Relaxed structures: GdTaO4

In GdTaO4, one O atom in 16 (4-fold site) was replaced by C or Si. All runs used one cell of 24 atoms, in which the atoms and the lattice relaxed.

C substituting for O (4-fold site) in GdTaO4 (P2/c), 1 in 16, spin-polarized, relaxed in PBEsol:
24
Lattice="4.4149 0.0347 5.4054 -5.0461 5.508 0.0619 -5.0522 -5.5135 -0.0053" pbc="T T T"
O -6.364 2.419 0.069
O -3.772 3.133 0.084
O -6.422 -3.009 0.181
O -9.013 0.362 0.533
O -3.77 0.478 0.586
Ta -7.724 1.519 1.182
Gd -5.098 -1.268 1.362
Gd -0.278 -1.294 1.363
Ta -2.669 1.744 1.433
O -6.492 0.434 2.092
O -1.512 0.496 2.208
O -4.044 2.435 2.675
C -3.342 -2.98 2.752
O -1.889 -2.367 2.824
O -1.609 3.078 2.83
O 0.868 -0.498 3.223
O -4.264 -0.352 3.351
Gd -0.693 -4.2 4.01
Gd -0.382 1.282 4.089
Ta -3.012 3.761 4.066
Ta -3.165 -1.539 4.256
O 3.114 -0.453 4.841
O -1.779 -0.368 4.897
O 0.693 -2.498 5.232

Si substituting for O (4-fold site) in GdTaO4 (P2/c), 1 in 16, spin-polarized, relaxed in PBEsol:
24
Lattice="4.3908 0.0821 5.5271 -5.0917 5.5177 0.1645 -5.1188 -5.5455 0.0234" pbc="T T T"
O -6.49 -2.896 0.383
O -9.179 0.204 0.68
O -3.83 0.481 0.694
Ta -7.598 1.196 0.8
Gd -0.379 -1.309 1.457
Ta -2.724 1.802 1.516
Gd -5.213 -1.147 1.604
O -6.537 0.532 2.25
O -1.563 0.561 2.323
Si -3.262 -3.099 2.699
O -4.089 2.513 2.704
O -1.678 3.174 2.96
O -1.789 -2.199 3.256
O 0.743 -0.521 3.366
O -4.413 -0.279 3.626
Gd -0.881 -4.21 4.203
Gd -0.402 1.309 4.25
Ta -3.091 3.766 4.202
Ta -3.317 -1.518 4.518
O 2.971 -0.426 4.977
O 0.738 -2.761 5.186
O -2.069 -0.131 5.266
O -1.934 2.526 5.561
O 0.539 3.164 5.628
